Relaxed structures: La4ZnCdAs8

A uniaxial stress strained La4ZnCdAs8 along [100]. Positive strain is tensile. Indices refer to the conventional cell of the ordered crystal (I-42m). On the tetragonal axes of the simpler crystal in which Cd and Zn aren't told apart, [100] is of the type <110>. The atoms and the rest of the lattice relaxed, so that the only stress is the imposed one.

La4ZnCdAs8 (I-42m), +0.5% uniaxial strain along [100], relaxed in r2SCAN (VASP):
{"group": "I222", "cell": {"a": 5.675, "b": 5.706, "c": 21.392}, "sites": [["As", "4i", 0, 0, 0.2502], ["As", "4j", 0, 0.5, 0.25], ["As", "8k", 0.2414, 0.2412, 0.5775], ["Cd", "2a", 0, 0, 0], ["La", "8k", 0.2481, 0.2483, 0.8683], ["Zn", "2c", 0, 0, 0.5]]}

La4ZnCdAs8 (I-42m), +0.5% uniaxial strain along [100], relaxed in PBEsol (VASP):
{"group": "I222", "cell": {"a": 5.636, "b": 5.666, "c": 20.916}, "sites": [["As", "4i", 0, 0, 0.2504], ["As", "4j", 0, 0.5, 0.25], ["As", "8k", 0.2418, 0.2416, 0.5784], ["Cd", "2a", 0, 0, 0], ["La", "8k", 0.2479, 0.2481, 0.8687], ["Zn", "2c", 0, 0, 0.5]]}

La4ZnCdAs8 (I-42m), +1% uniaxial strain along [100], relaxed in r2SCAN (VASP):
{"group": "I222", "cell": {"a": 5.672, "b": 5.735, "c": 21.35}, "sites": [["As", "4i", 0, 0, 0.2502], ["As", "4j", 0, 0.5, 0.25], ["As", "8k", 0.2415, 0.2411, 0.5776], ["Cd", "2a", 0, 0, 0], ["La", "8k", 0.248, 0.2483, 0.8684], ["Zn", "2c", 0, 0, 0.5]]}

La4ZnCdAs8 (I-42m), +1% uniaxial strain along [100], relaxed in PBEsol (VASP):
{"group": "I222", "cell": {"a": 5.635, "b": 5.694, "c": 20.864}, "sites": [["As", "4i", 0, 0, 0.2504], ["As", "4j", 0, 0.5, 0.25], ["As", "8k", 0.2419, 0.2415, 0.5785], ["Cd", "2a", 0, 0, 0], ["La", "8k", 0.248, 0.2482, 0.8688], ["Zn", "2c", 0, 0, 0.5]]}

La4ZnCdAs8 (I-42m), +1.5% uniaxial strain along [100], relaxed in r2SCAN (VASP):
{"group": "I222", "cell": {"a": 5.669, "b": 5.763, "c": 21.305}, "sites": [["As", "4i", 0, 0, 0.2502], ["As", "4j", 0, 0.5, 0.25], ["As", "8k", 0.2417, 0.241, 0.5776], ["Cd", "2a", 0, 0, 0], ["La", "8k", 0.2481, 0.2486, 0.8685], ["Zn", "2c", 0, 0, 0.5]]}

La4ZnCdAs8 (I-42m), +1.5% uniaxial strain along [100], relaxed in PBEsol (VASP):
{"group": "I222", "cell": {"a": 5.634, "b": 5.723, "c": 20.812}, "sites": [["As", "4i", 0, 0, 0.2504], ["As", "4j", 0, 0.5, 0.25], ["As", "8k", 0.242, 0.2414, 0.5785], ["Cd", "2a", 0, 0, 0], ["La", "8k", 0.248, 0.2484, 0.8689], ["Zn", "2c", 0, 0, 0.5]]}

La4ZnCdAs8 (I-42m), +1.5% uniaxial strain along [100], other dimensions held, relaxed in r2SCAN (VASP):
{"group": "I222", "cell": {"a": 5.678, "b": 5.763, "c": 21.436}, "sites": [["As", "4i", 0, 0, 0.2502], ["As", "4j", 0, 0.5, 0.25], ["As", "8k", 0.2417, 0.2411, 0.5776], ["Cd", "2a", 0, 0, 0], ["La", "8k", 0.2482, 0.2486, 0.8683], ["Zn", "2c", 0, 0, 0.5]]}

La4ZnCdAs8 (I-42m), +1.5% uniaxial strain along [100], other dimensions held, relaxed in PBEsol (VASP):
{"group": "I222", "cell": {"a": 5.638, "b": 5.723, "c": 20.967}, "sites": [["As", "4i", 0, 0, 0.2504], ["As", "4j", 0, 0.5, 0.25], ["As", "8k", 0.242, 0.2414, 0.5785], ["Cd", "2a", 0, 0, 0], ["La", "8k", 0.2479, 0.2483, 0.8686], ["Zn", "2c", 0, 0, 0.5]]}
